Relaxed structures: In2BAs3

One point defect at a time was put into strained In2BAs3: As vacancy (next to 1 B); In interstitial. The perfect cell has 24 atoms. Its lattice was held, and the atoms relaxed.

A neutral As vacancy (next to 1 B) in In2BAs3 (P3m1), under +3% of biaxial strain in the (0001) plane (on the ordered crystal's own axes), 24-atom cell, relaxed in PBE (VASP):
{"group": "P3m1", "cell": {"a": 8.38, "c": 10.023}, "sites": [["As", "1b", "1/3", "2/3", 0.002], ["As", "1c", "2/3", "1/3", 0.3638], ["As", "3d", 0.1492, 0.2983, 0.3718], ["As", "3d", 0.3298, 0.1649, 0.9941], ["As", "3d", 0.5063, 0.0126, 0.6388], ["B", "1a", 0, 0, 0.3735], ["B", "3d", 0.5209, 0.0418, 0.4374], ["In", "1b", "1/3", "2/3", 0.7276], ["In", "1c", "2/3", "1/3", 0.087], ["In", "3d", 0.1641, 0.3282, 0.1027], ["In", "3d", 0.2771, 0.1385, 0.7267]]}

A neutral In interstitial in In2BAs3 (P3m1), under +3% of biaxial strain in the (0001) plane (on the ordered crystal's own axes), 24-atom cell, relaxed in PBE (VASP):
{"group": "P3m1", "cell": {"a": 8.38, "c": 10.023}, "sites": [["As", "1a", 0, 0, 0.3611], ["As", "1b", "1/3", "2/3", 0.6327], ["As", "1c", "2/3", "1/3", 0.0003], ["As", "3d", 0.0533, 0.5266, 0.363], ["As", "3d", 0.1654, 0.3307, 0.9911], ["As", "3d", 0.3309, 0.1654, 0.6261], ["B", "1b", "1/3", "2/3", 0.4249], ["B", "3d", 0.2978, 0.1489, 0.4229], ["In", "1a", 0, 0, 0.0943], ["In", "1c", "2/3", "1/3", 0.3339], ["In", "1c", "2/3", "1/3", 0.7295], ["In", "3d", 0.0105, 0.5052, 0.0959], ["In", "3d", 0.1662, 0.3324, 0.729]]}
